Relaxed structures: HfRu3C

In HfRu3C, one Hf atom in 8 was replaced by Sc, Zr or Ta. All runs used one cell of 40 atoms, in which the atoms and the lattice relaxed.

Sc substituting for Hf in HfRu3C (Pm-3m), 1 in 8, relaxed in r2SCAN:
{"group": "Pm-3m", "cell": {"a": 8.118}, "sites": [["C", "8g", 0.2493, 0.2493, 0.2493], ["Hf", "1b", 0.5, 0.5, 0.5], ["Hf", "3c", 0, 0.5, 0.5], ["Hf", "3d", 0, 0, 0.5], ["Ru", "12i", 0, 0.2518, 0.2518], ["Ru", "12j", 0.2503, 0.2503, 0.5], ["Sc", "1a", 0, 0, 0]]}

Sc substituting for Hf in HfRu3C (Pm-3m), 1 in 8, relaxed in PBEsol:
{"group": "Pm-3m", "cell": {"a": 8.077}, "sites": [["C", "8g", 0.2494, 0.2494, 0.2494], ["Hf", "1b", 0.5, 0.5, 0.5], ["Hf", "3c", 0, 0.5, 0.5], ["Hf", "3d", 0, 0, 0.5], ["Ru", "12i", 0, 0.2516, 0.2516], ["Ru", "12j", 0.2503, 0.2503, 0.5], ["Sc", "1a", 0, 0, 0]]}

Sc substituting for Hf in HfRu3C (Pm-3m), 1 in 8, relaxed in r2SCAN+SOC:
{"group": "Pm-3m", "cell": {"a": 8.117}, "sites": [["C", "8g", 0.2493, 0.2493, 0.2493], ["Hf", "1b", 0.5, 0.5, 0.5], ["Hf", "3c", 0, 0.5, 0.5], ["Hf", "3d", 0, 0, 0.5], ["Ru", "12i", 0, 0.2518, 0.2518], ["Ru", "12j", 0.2503, 0.2503, 0.5], ["Sc", "1a", 0, 0, 0]]}

Zr substituting for Hf in HfRu3C (Pm-3m), 1 in 8, relaxed in r2SCAN:
{"group": "Pm-3m", "cell": {"a": 8.122}, "sites": [["C", "8g", 0.2499, 0.2499, 0.2499], ["Hf", "1b", 0.5, 0.5, 0.5], ["Hf", "3c", 0, 0.5, 0.5], ["Hf", "3d", 0, 0, 0.5], ["Ru", "12i", 0, 0.2506, 0.2506], ["Ru", "12j", 0.2502, 0.2502, 0.5], ["Zr", "1a", 0, 0, 0]]}

Zr substituting for Hf in HfRu3C (Pm-3m), 1 in 8, relaxed in PBEsol:
{"group": "Pm-3m", "cell": {"a": 8.081}, "sites": [["C", "8g", 0.2499, 0.2499, 0.2499], ["Hf", "1b", 0.5, 0.5, 0.5], ["Hf", "3c", 0, 0.5, 0.5], ["Hf", "3d", 0, 0, 0.5], ["Ru", "12i", 0, 0.2504, 0.2504], ["Ru", "12j", 0.2501, 0.2501, 0.5], ["Zr", "1a", 0, 0, 0]]}

Zr substituting for Hf in HfRu3C (Pm-3m), 1 in 8, relaxed in r2SCAN+SOC:
{"group": "Pm-3m", "cell": {"a": 8.121}, "sites": [["C", "8g", 0.2499, 0.2499, 0.2499], ["Hf", "1b", 0.5, 0.5, 0.5], ["Hf", "3c", 0, 0.5, 0.5], ["Hf", "3d", 0, 0, 0.5], ["Ru", "12i", 0, 0.2506, 0.2506], ["Ru", "12j", 0.2502, 0.2502, 0.5], ["Zr", "1a", 0, 0, 0]]}

Ta substituting for Hf in HfRu3C (Pm-3m), 1 in 8, relaxed in r2SCAN:
{"group": "Pm-3m", "cell": {"a": 8.11}, "sites": [["C", "8g", 0.2504, 0.2504, 0.2504], ["Hf", "1b", 0.5, 0.5, 0.5], ["Hf", "3c", 0, 0.5, 0.5], ["Hf", "3d", 0, 0, 0.5], ["Ru", "12i", 0, 0.2463, 0.2463], ["Ru", "12j", 0.2494, 0.2494, 0.5], ["Ta", "1a", 0, 0, 0]]}

Ta substituting for Hf in HfRu3C (Pm-3m), 1 in 8, relaxed in PBEsol:
{"group": "Pm-3m", "cell": {"a": 8.07}, "sites": [["C", "8g", 0.2504, 0.2504, 0.2504], ["Hf", "1b", 0.5, 0.5, 0.5], ["Hf", "3c", 0, 0.5, 0.5], ["Hf", "3d", 0, 0, 0.5], ["Ru", "12i", 0, 0.2465, 0.2465], ["Ru", "12j", 0.2494, 0.2494, 0.5], ["Ta", "1a", 0, 0, 0]]}

Ta substituting for Hf in HfRu3C (Pm-3m), 1 in 8, relaxed in r2SCAN+SOC:
{"group": "Pm-3m", "cell": {"a": 8.109}, "sites": [["C", "8g", 0.2504, 0.2504, 0.2504], ["Hf", "1b", 0.5, 0.5, 0.5], ["Hf", "3c", 0, 0.5, 0.5], ["Hf", "3d", 0, 0, 0.5], ["Ru", "12i", 0, 0.2463, 0.2463], ["Ru", "12j", 0.2494, 0.2494, 0.5], ["Ta", "1a", 0, 0, 0]]}
